Relaxed structures: Ba2CaMg3

In Ba2CaMg3, one Ca atom in 4 was replaced by Sr, La or Hf. All runs used one cell of 24 atoms, in which the atoms and the lattice relaxed.

Ba2CaMg3 (P4/mmm), relaxed in r2SCAN (our DFT code):
{"group": "P4/mmm", "cell": {"a": 4.248, "c": 12.685}, "sites": [["Ba", "2g", 0, 0, 0.3198], ["Ca", "1a", 0, 0, 0], ["Mg", "1d", 0.5, 0.5, 0.5], ["Mg", "2h", 0.5, 0.5, 0.1353]]}

Ba2CaMg3 (P4/mmm), relaxed in PBEsol (our DFT code):
{"group": "P4/mmm", "cell": {"a": 4.168, "c": 12.434}, "sites": [["Ba", "2g", 0, 0, 0.3209], ["Ca", "1a", 0, 0, 0], ["Mg", "1d", 0.5, 0.5, 0.5], ["Mg", "2h", 0.5, 0.5, 0.1396]]}

Ba2CaMg3 (P4/mmm), relaxed in r2SCAN+SOC (our DFT code):
{"group": "P4/mmm", "cell": {"a": 4.246, "c": 12.7}, "sites": [["Ba", "2g", 0, 0, 0.3199], ["Ca", "1a", 0, 0, 0], ["Mg", "1d", 0.5, 0.5, 0.5], ["Mg", "2h", 0.5, 0.5, 0.1353]]}

Ba2CaMg3 (P4/mmm), relaxed in rMS-RPBEl (VASP):
{"group": "P4/mmm", "cell": {"a": 4.294, "c": 12.805}, "sites": [["Ba", "2g", 0, 0, 0.3211], ["Ca", "1a", 0, 0, 0], ["Mg", "1d", 0.5, 0.5, 0.5], ["Mg", "2h", 0.5, 0.5, 0.1386]]}

Ba2CaMg3 (P4/mmm), relaxed in HSE06 (our DFT code):
{"group": "P4/mmm", "cell": {"a": 4.268, "c": 12.665}, "sites": [["Ba", "2g", 0, 0, 0.3205], ["Ca", "1a", 0, 0, 0], ["Mg", "1d", 0.5, 0.5, 0.5], ["Mg", "2h", 0.5, 0.5, 0.1374]]}

Ba2CaMg3 (P4/mmm), relaxed in HISS (our DFT code):
{"group": "P4/mmm", "cell": {"a": 4.281, "c": 12.694}, "sites": [["Ba", "2g", 0, 0, 0.3209], ["Ca", "1a", 0, 0, 0], ["Mg", "1d", 0.5, 0.5, 0.5], ["Mg", "2h", 0.5, 0.5, 0.1375]]}

Sr substituting for Ca in Ba2CaMg3 (P4/mmm), 1 in 4, relaxed in r2SCAN (our DFT code):
{"group": "I4/mmm", "cell": {"a": 8.541, "c": 25.448}, "sites": [["Ba", "4e", 0, 0, 0.1595], ["Ba", "4e", 0, 0, 0.3373], ["Ba", "8g", 0, 0.5, 0.16], ["Ca", "2b", 0, 0, 0.5], ["Ca", "4c", 0, 0.5, 0], ["Mg", "8f", 0.25, 0.25, 0.25], ["Mg", "16m", 0.2417, 0.2417, 0.4309], ["Sr", "2a", 0, 0, 0]]}

Sr substituting for Ca in Ba2CaMg3 (P4/mmm), 1 in 4, relaxed in PBEsol (our DFT code):
{"group": "I4/mmm", "cell": {"a": 8.377, "c": 24.942}, "sites": [["Ba", "4e", 0, 0, 0.1602], ["Ba", "4e", 0, 0, 0.337], ["Ba", "8g", 0, 0.5, 0.1606], ["Ca", "2b", 0, 0, 0.5], ["Ca", "4c", 0, 0.5, 0], ["Mg", "8f", 0.25, 0.25, 0.25], ["Mg", "16m", 0.2429, 0.2429, 0.4287], ["Sr", "2a", 0, 0, 0]]}

Sr substituting for Ca in Ba2CaMg3 (P4/mmm), 1 in 4, relaxed in r2SCAN+SOC (our DFT code):
{"group": "I4/mmm", "cell": {"a": 8.536, "c": 25.474}, "sites": [["Ba", "4e", 0, 0, 0.1596], ["Ba", "4e", 0, 0, 0.3372], ["Ba", "8g", 0, 0.5, 0.1601], ["Ca", "2b", 0, 0, 0.5], ["Ca", "4c", 0, 0.5, 0], ["Mg", "8f", 0.25, 0.25, 0.25], ["Mg", "16m", 0.2417, 0.2417, 0.4308], ["Sr", "2a", 0, 0, 0]]}

Sr substituting for Ca in Ba2CaMg3 (P4/mmm), 1 in 4, relaxed in rMS-RPBEl (VASP):
{"group": "I4/mmm", "cell": {"a": 8.628, "c": 25.706}, "sites": [["Ba", "4e", 0, 0, 0.1603], ["Ba", "4e", 0, 0, 0.3369], ["Ba", "8g", 0, 0.5, 0.1607], ["Ca", "2b", 0, 0, 0.5], ["Ca", "4c", 0, 0.5, 0], ["Mg", "8f", 0.25, 0.25, 0.25], ["Mg", "16m", 0.2421, 0.2421, 0.4292], ["Sr", "2a", 0, 0, 0]]}

Sr substituting for Ca in Ba2CaMg3 (P4/mmm), 1 in 4, relaxed in HSE06 (our DFT code):
{"group": "I4/mmm", "cell": {"a": 8.574, "c": 25.435}, "sites": [["Ba", "4e", 0, 0, 0.1601], ["Ba", "4e", 0, 0, 0.3374], ["Ba", "8g", 0, 0.5, 0.1603], ["Ca", "2b", 0, 0, 0.5], ["Ca", "4c", 0, 0.5, 0], ["Mg", "8f", 0.25, 0.25, 0.25], ["Mg", "16m", 0.2426, 0.2426, 0.4298], ["Sr", "2a", 0, 0, 0]]}

Sr substituting for Ca in Ba2CaMg3 (P4/mmm), 1 in 4, relaxed in HISS (our DFT code):
{"group": "I4/mmm", "cell": {"a": 8.597, "c": 25.498}, "sites": [["Ba", "4e", 0, 0, 0.1602], ["Ba", "4e", 0, 0, 0.3371], ["Ba", "8g", 0, 0.5, 0.1605], ["Ca", "2b", 0, 0, 0.5], ["Ca", "4c", 0, 0.5, 0], ["Mg", "8f", 0.25, 0.25, 0.25], ["Mg", "16m", 0.2427, 0.2427, 0.4297], ["Sr", "2a", 0, 0, 0]]}

La substituting for Ca in Ba2CaMg3 (P4/mmm), 1 in 4, relaxed in r2SCAN (our DFT code):
{"group": "I4/mmm", "cell": {"a": 8.441, "c": 25.693}, "sites": [["Ba", "4e", 0, 0, 0.159], ["Ba", "4e", 0, 0, 0.3389], ["Ba", "8g", 0, 0.5, 0.1592], ["Ca", "2b", 0, 0, 0.5], ["Ca", "4c", 0, 0.5, 0], ["La", "2a", 0, 0, 0], ["Mg", "8f", 0.25, 0.25, 0.25], ["Mg", "16m", 0.2483, 0.2483, 0.432]]}

La substituting for Ca in Ba2CaMg3 (P4/mmm), 1 in 4, relaxed in PBEsol (our DFT code):
{"group": "I4/mmm", "cell": {"a": 8.264, "c": 25.272}, "sites": [["Ba", "4e", 0, 0, 0.1599], ["Ba", "4e", 0, 0, 0.3386], ["Ba", "8g", 0, 0.5, 0.1598], ["Ca", "2b", 0, 0, 0.5], ["Ca", "4c", 0, 0.5, 0], ["La", "2a", 0, 0, 0], ["Mg", "8f", 0.25, 0.25, 0.25], ["Mg", "16m", 0.2499, 0.2499, 0.43]]}

La substituting for Ca in Ba2CaMg3 (P4/mmm), 1 in 4, relaxed in r2SCAN+SOC (our DFT code):
{"group": "I4/mmm", "cell": {"a": 8.443, "c": 25.684}, "sites": [["Ba", "4e", 0, 0, 0.1591], ["Ba", "4e", 0, 0, 0.3388], ["Ba", "8g", 0, 0.5, 0.1593], ["Ca", "2b", 0, 0, 0.5], ["Ca", "4c", 0, 0.5, 0], ["La", "2a", 0, 0, 0], ["Mg", "8f", 0.25, 0.25, 0.25], ["Mg", "16m", 0.2485, 0.2485, 0.432]]}

La substituting for Ca in Ba2CaMg3 (P4/mmm), 1 in 4, relaxed in rMS-RPBEl (VASP):
{"group": "I4/mmm", "cell": {"a": 8.508, "c": 25.978}, "sites": [["Ba", "4e", 0, 0, 0.1601], ["Ba", "4e", 0, 0, 0.3392], ["Ba", "8g", 0, 0.5, 0.1597], ["Ca", "2b", 0, 0, 0.5], ["Ca", "4c", 0, 0.5, 0], ["La", "2a", 0, 0, 0], ["Mg", "8f", 0.25, 0.25, 0.25], ["Mg", "16m", 0.248, 0.248, 0.0691]]}

La substituting for Ca in Ba2CaMg3 (P4/mmm), 1 in 4, relaxed in HSE06 (our DFT code):
{"group": "I4/mmm", "cell": {"a": 8.46, "c": 25.742}, "sites": [["Ba", "4e", 0, 0, 0.1596], ["Ba", "4e", 0, 0, 0.339], ["Ba", "8g", 0, 0.5, 0.1593], ["Ca", "2b", 0, 0, 0.5], ["Ca", "4c", 0, 0.5, 0], ["La", "2a", 0, 0, 0], ["Mg", "8f", 0.25, 0.25, 0.25], ["Mg", "16m", 0.2499, 0.2499, 0.431]]}

La substituting for Ca in Ba2CaMg3 (P4/mmm), 1 in 4, relaxed in HISS (our DFT code):
{"group": "I4/mmm", "cell": {"a": 8.483, "c": 25.812}, "sites": [["Ba", "4e", 0, 0, 0.1596], ["Ba", "4e", 0, 0, 0.3387], ["Ba", "8g", 0, 0.5, 0.1594], ["Ca", "2b", 0, 0, 0.5], ["Ca", "4c", 0, 0.5, 0], ["La", "2a", 0, 0, 0], ["Mg", "8f", 0.25, 0.25, 0.25], ["Mg", "16m", 0.2496, 0.2496, 0.4309]]}

Hf substituting for Ca in Ba2CaMg3 (P4/mmm), 1 in 4, relaxed in r2SCAN (our DFT code):
{"group": "I4/mmm", "cell": {"a": 8.245, "c": 26.012}, "sites": [["Ba", "4e", 0, 0, 0.1624], ["Ba", "4e", 0, 0, 0.3455], ["Ba", "8g", 0, 0.5, 0.1587], ["Ca", "2b", 0, 0, 0.5], ["Ca", "4c", 0, 0.5, 0], ["Hf", "2a", 0, 0, 0], ["Mg", "8f", 0.25, 0.25, 0.25], ["Mg", "16m", 0.2266, 0.2266, 0.0644]]}

Hf substituting for Ca in Ba2CaMg3 (P4/mmm), 1 in 4, relaxed in PBEsol (our DFT code):
{"group": "I4/mmm", "cell": {"a": 8.085, "c": 25.501}, "sites": [["Ba", "4e", 0, 0, 0.1621], ["Ba", "4e", 0, 0, 0.345], ["Ba", "8g", 0, 0.5, 0.1589], ["Ca", "2b", 0, 0, 0.5], ["Ca", "4c", 0, 0.5, 0], ["Hf", "2a", 0, 0, 0], ["Mg", "8f", 0.25, 0.25, 0.25], ["Mg", "16m", 0.2292, 0.2292, 0.0663]]}

Hf substituting for Ca in Ba2CaMg3 (P4/mmm), 1 in 4, relaxed in r2SCAN+SOC (our DFT code):
{"group": "I4/mmm", "cell": {"a": 8.245, "c": 26.01}, "sites": [["Ba", "4e", 0, 0, 0.1625], ["Ba", "4e", 0, 0, 0.3455], ["Ba", "8g", 0, 0.5, 0.1588], ["Ca", "2b", 0, 0, 0.5], ["Ca", "4c", 0, 0.5, 0], ["Hf", "2a", 0, 0, 0], ["Mg", "8f", 0.25, 0.25, 0.25], ["Mg", "16m", 0.2264, 0.2264, 0.0644]]}

Hf substituting for Ca in Ba2CaMg3 (P4/mmm), 1 in 4, relaxed in rMS-RPBEl (VASP):
{"group": "I4/mmm", "cell": {"a": 8.328, "c": 26.251}, "sites": [["Ba", "4e", 0, 0, 0.1636], ["Ba", "4e", 0, 0, 0.3452], ["Ba", "8g", 0, 0.5, 0.1592], ["Ca", "2b", 0, 0, 0.5], ["Ca", "4c", 0, 0.5, 0], ["Hf", "2a", 0, 0, 0], ["Mg", "8f", 0.25, 0.25, 0.25], ["Mg", "16m", 0.2235, 0.2235, 0.0655]]}

Hf substituting for Ca in Ba2CaMg3 (P4/mmm), 1 in 4, relaxed in HSE06 (our DFT code):
{"group": "I4/mmm", "cell": {"a": 8.304, "c": 25.855}, "sites": [["Ba", "4e", 0, 0, 0.1621], ["Ba", "4e", 0, 0, 0.3449], ["Ba", "8g", 0, 0.5, 0.1589], ["Ca", "2b", 0, 0, 0.5], ["Ca", "4c", 0, 0.5, 0], ["Hf", "2a", 0, 0, 0], ["Mg", "8f", 0.25, 0.25, 0.25], ["Mg", "16m", 0.2271, 0.2271, 0.065]]}

Hf substituting for Ca in Ba2CaMg3 (P4/mmm), 1 in 4, relaxed in HISS (our DFT code):
{"group": "I4/mmm", "cell": {"a": 8.33, "c": 25.884}, "sites": [["Ba", "4e", 0, 0, 0.162], ["Ba", "4e", 0, 0, 0.3448], ["Ba", "8g", 0, 0.5, 0.1591], ["Ca", "2b", 0, 0, 0.5], ["Ca", "4c", 0, 0.5, 0], ["Hf", "2a", 0, 0, 0], ["Mg", "8f", 0.25, 0.25, 0.25], ["Mg", "16m", 0.2269, 0.2269, 0.065]]}
